Relaxed structures: CuInSSe

In CuInSSe, every Cu atom was replaced by Ag or Au. Each began in the structure of CuInSSe, and the atoms and the lattice relaxed within its symmetry.

CuInSSe (R3m), unstable to distortion according to a learned potential, relaxed in PBEsol (GPAW):
{"group": "R3m", "cell": {"a": 3.745, "c": 18.139}, "sites": [["Cu", "3a", 0, 0, 0.5041], ["In", "3a", 0, 0, 0.9961], ["S", "3a", 0, 0, 0.2415], ["Se", "3a", 0, 0, 0.7583]]}

AuInSSe (R3m), unstable to distortion according to a learned potential, relaxed in PBEsol (GPAW):
{"group": "R3m", "cell": {"a": 3.881, "c": 18.694}, "sites": [["Au", "3a", 0, 0, 0.5028], ["In", "3a", 0, 0, 0.996], ["S", "3a", 0, 0, 0.2483], ["Se", "3a", 0, 0, 0.753]]}
